Relaxed structures: CaAuAs

Films of CaAuAs with (11-20) faces were cut to different thicknesses. Each has the bulk's composition, and bare surfaces. The in-plane lattice was held at the bulk's, and all atoms relaxed.

The (11-20) surface of CaAuAs (P63mc), 4.4 Å film, relaxed in PBEsol (GPAW):
12
Lattice="7.8077 0 0 0 7.6223 0 0 0 15.1932" pbc="T T F"
As 1.945 1.4 6.387
As 5.849 6.222 6.387
Au 5.848 1.147 6.609
Au 1.945 6.475 6.609
Ca 3.897 3.812 6.799
Ca 7.801 3.811 6.799
Ca 3.897 0 8.394
Ca 7.801 0 8.394
Au 1.945 2.664 8.585
Au 5.848 4.958 8.585
As 5.849 2.411 8.806
As 1.945 5.211 8.806

The (11-20) surface of CaAuAs (P63mc), 4.4 Å film, relaxed in r2SCAN (our DFT code):
12
Lattice="7.9621 0 0 0 7.6433 0 0 0 15.1932" pbc="T T F"
As 1.984 1.431 6.397
As 5.965 6.213 6.397
Au 5.964 1.114 6.616
Au 1.983 6.529 6.616
Ca 3.974 3.821 6.806
Ca 7.955 3.822 6.806
Ca 3.974 -0.001 8.387
Ca 7.955 0.001 8.387
Au 1.983 2.708 8.577
Au 5.964 4.936 8.577
As 5.965 2.391 8.796
As 1.984 5.252 8.796

The (11-20) surface of CaAuAs (P63mc), 6.6 Å film, relaxed in PBEsol (GPAW):
18
Lattice="7.8077 0 0 0 7.6223 0 0 0 17.3863" pbc="T T F"
Au 3.464 0.003 5.888
Au 7.368 7.619 5.888
As 1.51 1.556 6.135
As 5.414 6.066 6.135
Ca 3.464 3.808 6.804
Ca 7.368 3.814 6.804
Ca 7.364 0.002 8.693
Au 1.51 2.228 8.693
As 5.417 2.565 8.693
As 1.513 5.058 8.693
Au 5.414 5.394 8.693
Ca 3.46 7.62 8.693
Ca 3.464 3.808 10.583
Ca 7.368 3.814 10.583
As 1.51 1.556 11.252
As 5.414 6.066 11.252
Au 3.464 0.003 11.498
Au 7.368 7.619 11.498

The (11-20) surface of CaAuAs (P63mc), 6.6 Å film, relaxed in r2SCAN (our DFT code):
18
Lattice="7.9621 0 0 0 7.6433 0 0 0 17.3863" pbc="T T F"
Au 3.533 0.003 5.882
Au 7.514 7.641 5.882
As 1.541 1.533 6.127
As 5.522 6.11 6.127
Ca 3.533 3.819 6.81
Ca 7.514 3.824 6.81
Ca 7.506 0.005 8.693
Au 1.541 2.187 8.693
As 5.523 2.584 8.693
As 1.542 5.06 8.693
Au 5.522 5.456 8.693
Ca 3.525 7.638 8.693
Ca 3.533 3.819 10.576
Ca 7.514 3.824 10.576
As 1.541 1.533 11.259
As 5.522 6.11 11.259
Au 3.533 0.003 11.505
Au 7.514 7.641 11.505

The (11-20) surface of CaAuAs (P63mc), 8.8 Å film, relaxed in PBEsol (GPAW):
24
Lattice="7.8077 0 0 0 7.6223 0 0 0 19.5795" pbc="T T F"
As 1.945 1.628 6.251
As 5.849 5.994 6.251
Ca 3.897 3.811 6.726
Ca 7.801 3.811 6.726
Au 5.849 0.781 6.784
Au 1.945 6.841 6.784
As 5.848 2.563 8.591
As 1.944 5.059 8.591
Au 1.945 2.351 8.696
Au 5.849 5.272 8.696
Ca 3.897 0 8.827
Ca 7.801 0 8.827
Ca 3.897 3.811 10.752
Ca 7.801 3.811 10.752
Au 5.849 1.461 10.884
Au 1.945 6.162 10.884
As 1.944 1.248 10.988
As 5.848 6.374 10.988
Au 1.945 3.03 12.795
Au 5.849 4.593 12.795
Ca 3.897 0 12.853
Ca 7.801 0 12.853
As 5.849 2.183 13.328
As 1.945 5.439 13.328

The (11-20) surface of CaAuAs (P63mc), 8.8 Å film, relaxed in r2SCAN (our DFT code):
24
Lattice="7.9621 0 0 0 7.6433 0 0 0 19.5795" pbc="T T F"
As 1.983 1.709 6.201
As 5.964 5.934 6.201
Ca 3.975 3.82 6.725
Ca 7.956 3.823 6.725
Au 5.964 0.664 6.828
Au 1.983 6.98 6.828
As 5.967 2.515 8.559
As 1.986 5.129 8.559
Au 1.982 2.297 8.672
Au 5.963 5.347 8.672
Ca 3.973 0 8.898
Ca 7.954 0 8.898
Ca 3.973 3.822 10.681
Ca 7.954 3.821 10.681
Au 5.963 1.525 10.907
Au 1.982 6.118 10.907
As 1.986 1.307 11.021
As 5.967 6.336 11.021
Au 1.983 3.158 12.752
Au 5.964 4.485 12.752
Ca 7.956 0.001 12.854
Ca 3.975 7.642 12.854
As 5.964 2.112 13.379
As 1.983 5.531 13.379

The (11-20) surface of CaAuAs (P63mc), 11.0 Å film, relaxed in PBEsol (GPAW):
30
Lattice="7.8077 0 0 0 7.6223 0 0 0 21.7727" pbc="T T F"
Au 7.586 0.06 5.99
Au 3.682 7.562 5.99
As 1.772 1.548 6.161
As 5.676 6.074 6.161
Ca 7.518 3.698 6.769
Ca 3.614 3.924 6.769
As 5.518 2.531 8.583
As 1.614 5.091 8.583
Au 1.726 2.431 8.653
Au 5.63 5.191 8.653
Ca 7.504 0.021 8.826
Ca 3.601 7.602 8.826
As 1.625 1.221 10.886
Au 5.562 1.387 10.886
Ca 3.631 3.832 10.886
Ca 7.535 3.791 10.886
Au 1.659 6.235 10.886
As 5.529 6.402 10.886
Ca 7.504 0.021 12.946
Ca 3.601 7.602 12.946
Au 1.726 2.431 13.119
Au 5.63 5.191 13.119
As 5.518 2.531 13.19
As 1.614 5.091 13.19
Ca 7.518 3.698 15.004
Ca 3.614 3.924 15.004
As 1.772 1.548 15.612
As 5.676 6.074 15.612
Au 7.586 0.06 15.783
Au 3.682 7.562 15.783

The (11-20) surface of CaAuAs (P63mc), 11.0 Å film, relaxed in r2SCAN (our DFT code):
30
Lattice="7.9621 0 0 0 7.6433 0 0 0 21.7727" pbc="T T F"
Au 7.721 0.025 5.977
Au 3.74 7.618 5.977
As 1.764 1.525 6.143
As 5.745 6.118 6.143
Ca 7.682 3.774 6.774
Ca 3.701 3.869 6.774
Au 1.73 2.408 8.638
As 5.673 2.55 8.581
As 1.691 5.093 8.581
Au 5.711 5.236 8.638
Ca 7.665 0.008 8.824
Ca 3.684 7.635 8.824
As 1.687 1.218 10.886
Au 5.676 1.406 10.886
Ca 3.701 3.833 10.886
Ca 7.682 3.81 10.886
Au 1.695 6.237 10.886
As 5.668 6.425 10.886
Ca 7.665 0.008 12.949
Ca 3.684 7.635 12.949
Au 1.73 2.408 13.135
Au 5.711 5.236 13.135
As 5.673 2.55 13.192
As 1.691 5.093 13.192
Ca 7.682 3.774 14.999
Ca 3.701 3.869 14.999
As 1.764 1.525 15.63
As 5.745 6.118 15.63
Au 7.721 0.025 15.795
Au 3.74 7.618 15.795
